Relaxed structures: Ta2RuCo

Films of Ta2RuCo with (110) faces were cut to different thicknesses. Each has the bulk's composition, and bare surfaces. The in-plane lattice was held at the bulk's, and all atoms relaxed.

The (110) surface of Ta2RuCo (P4/mmm), 4.3 Å film, relaxed in PBEsol:
8
Lattice="6.4509 0 0 0 4.2734 0 0 0 15.1347" pbc="T T F"
Ta 1.6 2.137 6.504
Ta 4.851 2.137 6.504
Ru 3.225 0 6.621
Co 0 0 6.807
Co 0 2.137 8.327
Ru 3.225 2.137 8.514
Ta 1.6 0 8.631
Ta 4.851 0 8.631

The (110) surface of Ta2RuCo (P4/mmm), 6.4 Å film, spin-polarized, not the ground state, relaxed in PBEsol:
12
Lattice="6.4509 0 0 0 4.2734 0 0 0 17.2694" pbc="T T F"
Ta 1.617 2.137 6.469
Ta 4.834 2.137 6.469
Ru 3.225 0 6.583
Co 0 0 6.752
Ta 1.569 0 8.635
Ta 4.882 0 8.635
Co 0 2.137 8.635
Ru 3.225 2.137 8.635
Co 0 0 10.517
Ru 3.225 0 10.687
Ta 1.617 2.137 10.801
Ta 4.834 2.137 10.801

The (110) surface of Ta2RuCo (P4/mmm), 8.5 Å film, relaxed in PBEsol:
16
Lattice="6.4509 0 0 0 4.2734 0 0 0 19.404" pbc="T T F"
Ta 1.611 2.137 6.406
Ta 4.84 2.137 6.406
Ru 3.225 0 6.634
Co 0 0 6.661
Co 0 2.137 8.252
Ta 1.527 0 8.621
Ta 4.924 0 8.621
Ru 3.225 2.137 8.65
Ru 3.225 0 10.754
Ta 1.527 2.137 10.783
Ta 4.924 2.137 10.783
Co 0 0 11.152
Co 0 2.137 12.743
Ru 3.225 2.137 12.77
Ta 1.611 0 12.998
Ta 4.84 0 12.998
